Relaxed structures: Ag5PdAl

Hydrostatic pressure was applied to Ag5PdAl. The atoms and the lattice relaxed at each pressure.

Ag5PdAl (P1), relaxed in PBEsol (VASP):
7
Lattice="3.7583 2.1966 2.3836 -3.6499 2.1534 2.2504 0.0151 -4.3547 2.3226" pbc="T T T"
Al 0.067 0.016 0.096
Pd -1.07 1.217 2.217
Ag -0.487 -1.554 2.299
Ag 1.638 0.346 2.329
Ag -1.496 -0.325 4.603
Ag 0.589 1.536 4.65
Ag 1.129 -1.251 4.677

Ag5PdAl (P1), at 4 GPa, relaxed in r2SCAN (VASP):
7
Lattice="3.7581 2.1971 2.3836 -3.6484 2.1558 2.2463 0.0177 -4.3595 2.3222" pbc="T T T"
Al 0.065 0.017 0.094
Pd -1.07 1.215 2.207
Ag -0.482 -1.554 2.292
Ag 1.639 0.348 2.324
Ag -1.491 -0.328 4.606
Ag 1.131 -1.251 4.679
Ag 0.59 1.534 4.654

Ag5PdAl (P1), at 4 GPa, relaxed in PBEsol (VASP):
7
Lattice="3.7191 2.1716 2.3507 -3.6253 2.1354 2.2343 0.0142 -4.3128 2.2991" pbc="T T T"
Al 0.059 0.014 0.084
Pd -1.061 1.207 2.202
Ag -0.486 -1.54 2.275
Ag 1.618 0.34 2.302
Ag 1.111 -1.238 4.625
Ag -1.493 -0.322 4.562
Ag 0.575 1.521 4.602

Ag5PdAl (P1), at 8 GPa, relaxed in r2SCAN (VASP):
7
Lattice="3.7216 2.1736 2.3527 -3.6258 2.1384 2.2321 0.0162 -4.3195 2.3005" pbc="T T T"
Al 0.058 0.015 0.084
Pd -1.062 1.205 2.195
Ag -0.481 -1.541 2.27
Ag 1.62 0.343 2.299
Ag 1.114 -1.24 4.631
Ag -1.489 -0.325 4.568
Ag 0.576 1.52 4.609

Ag5PdAl (P1), at 8 GPa, relaxed in PBEsol (VASP):
7
Lattice="3.6862 2.15 2.3232 -3.6037 2.119 2.2202 0.0131 -4.276 2.2793" pbc="T T T"
Al 0.053 0.013 0.075
Pd -1.054 1.197 2.189
Ag -0.485 -1.527 2.255
Ag 1.602 0.335 2.279
Ag -1.49 -0.319 4.527
Ag 1.097 -1.228 4.582
Ag 0.564 1.508 4.561

Ag5PdAl (P1), at 12 GPa, relaxed in r2SCAN (VASP):
7
Lattice="3.6907 2.1541 2.3281 -3.6042 2.1231 2.2187 0.0151 -4.2845 2.2814" pbc="T T T"
Al 0.053 0.014 0.076
Pd -1.055 1.197 2.184
Ag -0.48 -1.529 2.251
Ag 1.605 0.338 2.278
Ag -1.485 -0.322 4.534
Ag 1.101 -1.229 4.59
Ag 0.566 1.508 4.571

Ag5PdAl (P1), at 12 GPa, relaxed in PBEsol (VASP):
7
Lattice="3.658 2.1317 2.3008 -3.5833 2.1045 2.207 0.0124 -4.2436 2.2619" pbc="T T T"
Al 0.048 0.012 0.069
Ag -0.483 -1.516 2.237
Pd -1.047 1.189 2.177
Ag 1.588 0.331 2.259
Ag 1.085 -1.218 4.545
Ag -1.485 -0.317 4.496
Ag 0.555 1.497 4.526

Ag5PdAl (P1), at 16 GPa, relaxed in r2SCAN (VASP):
7
Lattice="3.6636 2.1369 2.307 -3.5846 2.1092 2.2064 0.0143 -4.2535 2.2645" pbc="T T T"
Al 0.049 0.013 0.07
Ag -0.479 -1.518 2.235
Pd -1.049 1.19 2.173
Ag 1.592 0.335 2.26
Ag -1.481 -0.319 4.504
Ag 0.558 1.498 4.537
Ag 1.09 -1.22 4.554

Ag5PdAl (P1), at 16 GPa, relaxed in PBEsol (VASP):
7
Lattice="3.6329 2.1157 2.2817 -3.5643 2.0915 2.1948 0.0121 -4.2147 2.2463" pbc="T T T"
Al 0.045 0.011 0.063
Ag -0.481 -1.506 2.221
Ag 1.576 0.328 2.242
Pd -1.041 1.182 2.166
Ag 1.075 -1.209 4.512
Ag -1.48 -0.315 4.468
Ag 0.548 1.487 4.495
